Relaxed structures: BaAl4

Films of BaAl4 with (100) faces were cut to different thicknesses. Each has the bulk's composition, and bare surfaces. The in-plane lattice was held at the bulk's, and all atoms relaxed.

The (100) surface of BaAl4 (I4/mmm), 4.5 Å film, relaxed in PBEsol (GPAW):
10
Lattice="4.5275 0 0 0 11.2442 0 0 0 15.2619" pbc="T T F"
Ba 2.264 5.622 6.242
Al 2.264 1.309 6.476
Al 2.264 9.935 6.476
Al 0 2.809 6.622
Al 0 8.435 6.622
Al 2.264 2.813 8.64
Al 2.264 8.431 8.64
Al 0 4.313 8.786
Al 0 6.931 8.786
Ba 0 0 9.02

The (100) surface of BaAl4 (I4/mmm), 18.1 Å film, relaxed in PBEsol (GPAW):
40
Lattice="4.5275 0 0 0 11.2442 0 0 0 28.8335" pbc="T T F"
Al 2.264 1.35 6.446
Ba 2.264 5.622 6.419
Al 2.264 9.894 6.446
Al 0 2.743 6.618
Al 0 8.501 6.618
Al 0 4.303 8.738
Al 0 6.942 8.738
Ba 0 0 8.797
Al 2.264 2.777 8.754
Al 2.264 8.468 8.754
Al 2.264 1.336 11.035
Al 0 2.818 11.023
Ba 2.264 5.622 11.026
Al 0 8.426 11.023
Al 2.264 9.908 11.035
Ba 0 0 13.305
Al 2.264 2.812 13.295
Al 0 4.291 13.277
Al 0 6.953 13.277
Al 2.264 8.432 13.295
Al 0 2.81 15.539
Ba 2.264 5.622 15.528
Al 0 8.434 15.539
Al 2.264 1.331 15.557
Al 2.264 9.914 15.557
Ba 0 0 17.808
Al 2.264 2.804 17.811
Al 0 4.286 17.798
Al 0 6.958 17.798
Al 2.264 8.44 17.811
Ba 2.264 5.622 20.036
Al 2.264 1.319 20.096
Al 0 2.845 20.08
Al 0 8.399 20.08
Al 2.264 9.925 20.096
Al 2.264 2.879 22.215
Al 2.264 8.365 22.215
Ba 0 0 22.415
Al 0 4.272 22.388
Al 0 6.972 22.388
